TaPtTl (F-43m)

This crystal was built from TaPtGa (F-43m) by replacing Ga by Tl.

r2SCAN: meta-GGA DFT (VASP), gave the structure
HSE06: hybrid DFT (VASP), at the r2SCAN geometry

Computing times, on virtual CPUs of a shared Intel Xeon server
Method | k-points | One run
r2SCAN (VASP) | 9×9×9 | not given
HLE17 (VASP) | 9×9×9 | not given
MS2 (GPAW) | 9×9×9 | 2.2 min on 2 CPUs
DD-r2SCANH (VASP) | 5×5×5 | not given
HSE06 (VASP) | 5×5×5 | not given
One run is the wall time to compute the 3-atom cell from scratch, at fixed geometry with those k-points, plus any analysis of its bands, orbitals and charges, which differs between methods. One run of DD-r2SCANH (VASP) leaves out the run for its permittivity.

Spin-orbit coupling is left out of the gap, though the crystal holds Pt and Tl. A mobility here is the drift mobility that phonons alone allow, with no impurities, defects or alloy disorder; a Hall mobility can be 0.6 to 2 times that. It is from the Boltzmann equation at the r2SCAN geometry, with bands fitted to a separate HSE06 run and spin–orbit coupling added. The phonons and couplings are PBEsol's, as the program for them takes no meta-GGA. The phonons are adjusted to match the speeds of sound and zone-centre vibrations of r2SCAN (VASP), and PBEsol's permittivity is lowered by a rule tuned to measured ones. In tests with r2SCAN the mobility was 0.7 to 1.2 times the highest measured one for the purest crystals (Si, Ge, GaAs and InP). Across 33 crystals this ratio was typically 1.3, as it was with PBEsol, and between 0.8 and 5 in four cases out of five. A change of under about 10% can be numerical. For holes, two kinds of valley lie so close in energy that HSE06's usual error could change the mobility greatly.

The crystal is cubic (F-43m). Its primitive cell in extended XYZ format, in Å:
3
Lattice="0 3.1396 3.1396 3.1396 0 3.1396 3.1396 3.1396 0" pbc="T T T"
Tl 3.14 3.14 3.14
Ta 0 0 0
Pt 4.709 4.709 4.709

At 0 K, r2SCAN finds no imaginary vibration at the zone centre.

Property | r2SCAN | HSE06
Band gap (eV) | 1.13 | 1.34
Formation energy (eV/atom) | −0.140 | n/a
Volume per atom (Å³) | 20.63 | n/a
Electron mobility at 300 K (mean over directions), in cm²/(V s) | 126 | n/a

In r2SCAN the valence edge is mainly Ta d; the conduction edge is mainly Ta d and Pt d. HLE17 in the program VASP disagrees on the band gap, giving 0.41 eV.